Relaxed structures: CdCr2S4

In CdCr2S4, every S atom was replaced by Se or Te. Each began in the structure of CdCr2S4, and the atoms and the lattice relaxed within its symmetry.

CdCr2Se4 (Fd-3m), held on the lattice of CdCr2S4, spin-polarized, relaxed in PBEsol (VASP):
{"group": "Fd-3m", "origin": 2, "cell": {"a": 10.157}, "sites": [["Cd", "8b", 0.125, 0.125, 0.625], ["Cr", "16c", 0, 0, 0], ["Se", "32e", 0.014, 0.014, 0.236]]}
